Computed properties of LaNO4 (I41/amd)

The starting structure is that of YPO4 (I4_1/amd), with P replaced by N and Y replaced by La.

VASP relaxed the cell in PBE, with PBE PAW potentials (N, O, La), a 520 eV cutoff, Gaussian smearing of 0.02 eV. A copy was also relaxed with the machine-learned potential MACE-MPA-0.

Computing times, on virtual CPUs of a shared server
Method | k-points | One run
PBE (VASP) | 6×6×6 | 3.9 min on 1 CPU
MACE-MPA-0 | n/a | under 1 s on 1 CPU
One run is the wall time to compute the 12-atom cell from scratch, at fixed geometry with those k-points, plus any analysis of its bands, orbitals and charges, which differs between methods.

Band gap (eV): PBE gives 3.39
Formation energy (eV/atom): PBE gives −1.402, MACE-MPA-0 gives −1.579
Volume per atom (Å³): PBE gives 12.64, MACE-MPA-0 gives 12.69
Mean static permittivity: PBE gives 21.1
Bulk modulus (GPa): MACE-MPA-0 gives 90
Long-wavelength refractive index: PBE gives 1.95

In PBE the gap is nearly direct; the valence edge is mainly O p; the conduction edge is mainly La f and La d. PBE in the program GPAW has no result, as it didn't converge within the allowed steps. The hybrid PBE0@PBE in the program GPAW has no result, as it didn't converge within the allowed steps.

At 0 K, PBE finds almost no stiffness against one strain.

The crystal is tetragonal (I41/amd). Its primitive cell in POSCAR format:
LaNO4
1.0
-3.5444 3.5444 3.0194
3.5444 -3.5444 3.0194
3.5444 3.5444 -3.0194
N O La
2 8 2
Direct
0.25 0.75 0.5
0.5 0.5 0
0.2046 0.3627 0.8419
0.1127 0.7709 0.6581
0.1127 0.4546 0.3419
0.5209 0.3627 0.1581
0.6373 0.4791 0.8419
0.5454 0.8873 0.6581
0.2291 0.8873 0.3419
0.6373 0.7954 0.1581
0 0 0
0.75 0.25 0.5

La has 8 O at 2.46 to 2.52 Å; N has 4 O at 1.39 Å.